Tetragonal Rb2Zn2H4ClF from first principles

Rb2Zn2H4ClF was built from RbMgH2F (P4/mmm) by replacing 50% of the F by Cl in an ordered pattern, then replacing Mg by Zn.

Structure relaxed by r2SCAN in our DFT code. Relaxed separately: PBEsol (VASP), the machine-learned potential PET-MAD-S 1.6 and rVV10 (our DFT code).

Computing times, on virtual CPUs of a shared AMD EPYC server
Method | k-points | One run
r2SCAN (our DFT code) | 7×7×7 | 45 s on 1 CPU
r2SCAN (VASP) | 7×7×7 | not given
PBEsol (VASP) | 7×7×7 | not given
rVV10 (our DFT code) | 7×7×7 | 9.6 s on 1 CPU
r2SCAN+SOC (our DFT code) | 7×7×7 | 67 s on 4 CPUs
HSE06 (VASP) | 6×6×6 | not given
PET-MAD-S 1.6 | n/a | under 1 s on 1 CPU
One run is the wall time to compute the 10-atom cell from scratch, at fixed geometry with those k-points, plus any analysis of its bands, orbitals and charges, which differs between methods. HSE06 (VASP) takes its exact exchange from every second k-point along each axis.

A machine-learned potential finds that this structure, once disturbed, distorts and gains at least 214 meV per atom.

{"space_group": "I4/mmm (No. 139)", "abc_angstrom": [5.722, 5.722, 9.365], "angles": [90, 90, 90], "sites": [["H", "8f", 0.25, 0.25, 0.25], ["Cl", "2a", 0, 0, 0], ["F", "2b", 0, 0, 0.5], ["Zn", "4e", 0, 0, 0.264], ["Rb", "4c", 0, 0.5, 0]]}

Zn has 1 Cl at 2.47, 1 F at 2.21 and 4 H at 2.03 Å.

Property | r2SCAN | PBEsol | PET-MAD-S 1.6 | rVV10
Formation energy (eV/atom) | −0.695 | −0.611 | −0.723 | −0.689
Volume per atom (Å³) | 15.33 | 15.07 | 15.27 | 15.83
Bulk modulus (GPa) | n/a | n/a | 46 | 43
Shear modulus (GPa) | n/a | n/a | 23 | 18
Debye temperature from elasticity (K) | n/a | n/a | 326 | 293
Highest TO phonon at Γ (cm⁻¹) | n/a | n/a | 876 | 856

It has no band gap in r2SCAN.

At 0 K, rVV10 finds it unstable, with imaginary vibration at the zone centre (down to 1491i cm⁻¹).